Relaxed structures: TaW5Mo4

One point defect at a time was put into TaW5Mo4: W vacancy (site 2 of 3); Mo-on-W antisite (site 3 of 3). The perfect cell has 40 atoms. Its lattice was held, and the atoms relaxed.

A neutral W vacancy (site 2 of 3) in TaW5Mo4 (P4/mmm), 40-atom cell, relaxed in r2SCAN:
{"group": "I4mm", "cell": {"a": 6.339, "c": 31.819}, "sites": [["Mo", "8c", 0.248, 0.248, 0.3505], ["Mo", "8c", 0.2494, 0.2494, 0.6494], ["Mo", "8c", 0.2499, 0.2499, 0.0497], ["Mo", "8c", 0.2499, 0.2499, 0.4502], ["Ta", "8c", 0.2452, 0.2452, 0.2512], ["W", "2a", 0, 0, 0.0987], ["W", "2a", 0, 0, 0.1969], ["W", "2a", 0, 0, 0.3997], ["W", "2a", 0, 0, 0.4993], ["W", "2a", 0, 0, 0.5988], ["W", "2a", 0, 0, 0.6982], ["W", "2a", 0, 0, 0.8017], ["W", "2a", 0, 0, 0.8993], ["W", "2a", 0, 0, 0.9988], ["W", "4b", 0, 0.5, 0.099], ["W", "4b", 0, 0.5, 0.1987], ["W", "4b", 0, 0.5, 0.3031], ["W", "4b", 0, 0.5, 0.4007], ["W", "4b", 0, 0.5, 0.4998]]}

A neutral W vacancy (site 2 of 3) in TaW5Mo4 (P4/mmm), 40-atom cell, relaxed in PBEsol:
{"group": "I4mm", "cell": {"a": 6.303, "c": 31.615}, "sites": [["Mo", "8c", 0.2477, 0.2477, 0.3505], ["Mo", "8c", 0.2495, 0.2495, 0.6494], ["Mo", "8c", 0.2499, 0.2499, 0.0497], ["Mo", "8c", 0.2499, 0.2499, 0.4501], ["Ta", "8c", 0.2452, 0.2452, 0.2513], ["W", "2a", 0, 0, 0.0987], ["W", "2a", 0, 0, 0.197], ["W", "2a", 0, 0, 0.3997], ["W", "2a", 0, 0, 0.4993], ["W", "2a", 0, 0, 0.5988], ["W", "2a", 0, 0, 0.6984], ["W", "2a", 0, 0, 0.8017], ["W", "2a", 0, 0, 0.8993], ["W", "2a", 0, 0, 0.9988], ["W", "4b", 0, 0.5, 0.099], ["W", "4b", 0, 0.5, 0.1987], ["W", "4b", 0, 0.5, 0.3029], ["W", "4b", 0, 0.5, 0.4006], ["W", "4b", 0, 0.5, 0.4998]]}

A neutral Mo-on-W antisite (site 3 of 3) in TaW5Mo4 (P4/mmm), 40-atom cell, relaxed in r2SCAN:
{"group": "I4mm", "cell": {"a": 6.339, "c": 31.819}, "sites": [["Mo", "2a", 0, 0, 0.4011], ["Mo", "8c", 0.2499, 0.2499, 0.4503], ["Mo", "8c", 0.2499, 0.2499, 0.351], ["Mo", "8c", 0.25, 0.25, 0.5497], ["Mo", "8c", 0.25, 0.25, 0.149], ["Ta", "8c", 0.25, 0.25, 0.25], ["W", "2a", 0, 0, 0.0989], ["W", "2a", 0, 0, 0.1978], ["W", "2a", 0, 0, 0.3021], ["W", "2a", 0, 0, 0.5001], ["W", "2a", 0, 0, 0.5989], ["W", "2a", 0, 0, 0.6979], ["W", "2a", 0, 0, 0.8022], ["W", "2a", 0, 0, 0.9011], ["W", "2a", 0, 0, 0.9999], ["W", "4b", 0, 0.5, 0.0989], ["W", "4b", 0, 0.5, 0.1979], ["W", "4b", 0, 0.5, 0.3022], ["W", "4b", 0, 0.5, 0.4011], ["W", "4b", 0, 0.5, 0.5]]}

A neutral Mo-on-W antisite (site 3 of 3) in TaW5Mo4 (P4/mmm), 40-atom cell, relaxed in PBEsol:
{"group": "I4mm", "cell": {"a": 6.303, "c": 31.615}, "sites": [["Mo", "2a", 0, 0, 0.4012], ["Mo", "8c", 0.2499, 0.2499, 0.4503], ["Mo", "8c", 0.2499, 0.2499, 0.3511], ["Mo", "8c", 0.25, 0.25, 0.5497], ["Mo", "8c", 0.25, 0.25, 0.1489], ["Ta", "8c", 0.25, 0.25, 0.25], ["W", "2a", 0, 0, 0.0989], ["W", "2a", 0, 0, 0.1979], ["W", "2a", 0, 0, 0.3021], ["W", "2a", 0, 0, 0.5], ["W", "2a", 0, 0, 0.5989], ["W", "2a", 0, 0, 0.6979], ["W", "2a", 0, 0, 0.8021], ["W", "2a", 0, 0, 0.9011], ["W", "2a", 0, 0, 0.9999], ["W", "4b", 0, 0.5, 0.0989], ["W", "4b", 0, 0.5, 0.198], ["W", "4b", 0, 0.5, 0.3021], ["W", "4b", 0, 0.5, 0.4011], ["W", "4b", 0, 0.5, 0.4999]]}
